Crystal record: Ni6AuCu2Sn3 (P-3m1)

The starting structure is that of Ni2CuSn (Fm-3m), with 1/3 of the Cu replaced by Au in one ordered arrangement.

How was it computed?
We optimised the atoms and lattice with plane-wave PBEsol in Quantum ESPRESSO, keeping the symmetry. For comparison we relaxed it with the machine-learned potential MACE-MPA-0.

Computing times, on virtual CPUs of a shared server
Method | k-points | One run
PBEsol (Quantum ESPRESSO) | 8×8×3 | 3.6 min on 8 CPUs
r2SCAN+rVV10 (VASP) | 8×8×3 | not given
MACE-MPA-0 | n/a | under 1 s on 1 CPU
One run is the wall time to compute the 12-atom cell from scratch, at fixed geometry with those k-points, plus any analysis of its bands, orbitals and charges, which differs between methods.

The density of states is a broadened average over interpolated bands, and can be 20% or more from the value at the Fermi level itself. The properties listed below are for a state with no moment on Ni.

Where are the atoms?
data_Ni6AuCu2Sn3
_symmetry_space_group_name_H-M 'P-3m1'
_symmetry_Int_Tables_number 164
_cell_length_a 4.209
_cell_length_b 4.209
_cell_length_c 10.398
_cell_angle_alpha 90
_cell_angle_beta 90
_cell_angle_gamma 120
loop_
_atom_site_label
_atom_site_fract_x
_atom_site_fract_y
_atom_site_fract_z
Ni1 0 0 0.2572
Ni2 0.3333 0.6667 0.4178
Ni3 0.6667 0.3333 0.0955
Cu1 0.6667 0.3333 0.338
Sn1 0 0 0.5
Sn2 0.3333 0.6667 0.1723
Au1 0 0 0

What does the calculation predict?
Property | Method and value
Formation energy (eV/atom) | PBEsol gives −0.153, MACE-MPA-0 gives −0.126
Volume per atom (Å³) | PBEsol gives 13.30, MACE-MPA-0 gives 13.86
Bulk modulus (GPa) | MACE-MPA-0 gives 153
Density of states within 0.4 eV of E_F (states/eV per atom) | PBEsol gives 0.54

It has no band gap in PBEsol, and the states at the Fermi level are mainly Ni d.

What is known of its stability?
At 0 K, MACE-MPA-0 finds no imaginary vibration in a supercell of 48 atoms.